Relaxed structures: GeBi2Te4

In a sheet of GeBi2Te4, every Bi atom was replaced by Sc, Ga or Sb. Each began in the structure of GeBi2Te4, and the atoms and the in-plane lattice relaxed within its symmetry.

A sheet of GeSc2Te4, relaxed in PBEsol (VASP):
7
Lattice="4.0284 0 0 -2.0142 3.4887 0 0 0 23.3576" pbc="T T F"
Te 0 0 6.093
Ge 0 2.326 7.576
Te 2.014 1.163 9.91
Sc 0 0 11.565
Te 0 2.326 13.379
Sc 2.014 1.163 15.266
Te 0 0 16.839
